Sb4NBr (P3m1)

This crystal was derived from Bi4NI (P3m1; itself made from Bi2Se by substitution) by replacing Bi by As, then replacing As by Sb, then replacing I by Br.

How was it computed?
VASP relaxed the cell in rev-vdW-DF2, with PBE PAW potentials (N, Br, Sb), a 520 eV cutoff, Gaussian smearing of 0.1 eV.

Computing times, on virtual CPUs of a shared server
Method | k-points | One run
rev-vdW-DF2 (VASP) | 9×9×1 | 3.1 min on 8 CPUs
One run is the wall time to compute the 12-atom cell from scratch, at fixed geometry with those k-points, plus any analysis of its bands, orbitals and charges, which differs between methods.

A machine-learned potential finds that this structure, once disturbed, distorts and gains at least 154 meV per atom. The density of states is a broadened average over interpolated bands, and can be 20% or more from the value at the Fermi level itself. The formation energy's elemental references include the Br2 molecule.

What does the calculation predict?
Property | rev-vdW-DF2
Formation energy (eV/atom) | 0.173
Volume per atom (Å³) | 25.11
Density of states within 0.4 eV of E_F (states/eV per atom) | 0.37

It has no band gap in rev-vdW-DF2, and the states at the Fermi level are mainly Sb p and N p.

What is known of its stability?
In rev-vdW-DF2 it is unstable against its elements.

Where are the atoms?
data_Sb4NBr
_symmetry_space_group_name_H-M 'P3m1'
_symmetry_Int_Tables_number 156
_cell_length_a 3.816
_cell_length_b 3.816
_cell_length_c 23.892
_cell_angle_alpha 90
_cell_angle_beta 90
_cell_angle_gamma 120
loop_
_atom_site_label
_atom_site_fract_x
_atom_site_fract_y
_atom_site_fract_z
N1 0.6667 0.3333 0.2287
N2 0 0 0.6378
Br1 0.3333 0.6667 0.768
Br2 0 0 0.3575
Sb1 0.3333 0.6667 0.551
Sb2 0.6667 0.3333 0.4728
Sb3 0.3333 0.6667 0.2669
Sb4 0.6667 0.3333 0.6735
Sb5 0.3333 0.6667 0.0694
Sb6 0.6667 0.3333 0.952
Sb7 0 0 0.148
Sb8 0 0 0.8743